Relaxed structures: Sr2RhO4

In Sr2RhO4 at 6 GPa, every Rh atom was replaced by Mn or Ir. Each began in the structure of Sr2RhO4, and the atoms and the lattice relaxed at 6 GPa within its symmetry.

Sr2MnO4 (I4/mmm), at 6 GPa, spin-polarized, relaxed in PBE (VASP):
{"group": "I4/mmm", "cell": {"a": 3.781, "c": 12.367}, "sites": [["Mn", "2a", 0, 0, 0], ["O", "4c", 0, 0.5, 0], ["O", "4e", 0, 0, 0.1566], ["Sr", "4e", 0, 0, 0.3555]]}

Sr2IrO4 (I4/mmm), at 6 GPa, relaxed in PBE (VASP):
{"group": "I4/mmm", "cell": {"a": 3.907, "c": 12.555}, "sites": [["Ir", "2a", 0, 0, 0], ["O", "4c", 0, 0.5, 0], ["O", "4e", 0, 0, 0.1641], ["Sr", "4e", 0, 0, 0.3537]]}
